Relaxed structures: In2AsSb

In In2AsSb, every In atom was replaced by Al or Ga. Each began in the structure of In2AsSb, and the atoms and the lattice relaxed within its symmetry.

Ga2AsSb (P-4m2), held on the lattice of In2AsSb, relaxed in PBE (VASP):
{"group": "P-4m2", "cell": {"a": 4.54, "c": 6.407}, "sites": [["As", "1a", 0, 0, 0], ["Ga", "2g", 0, 0.5, 0.235], ["Sb", "1c", 0.5, 0.5, 0.5]]}
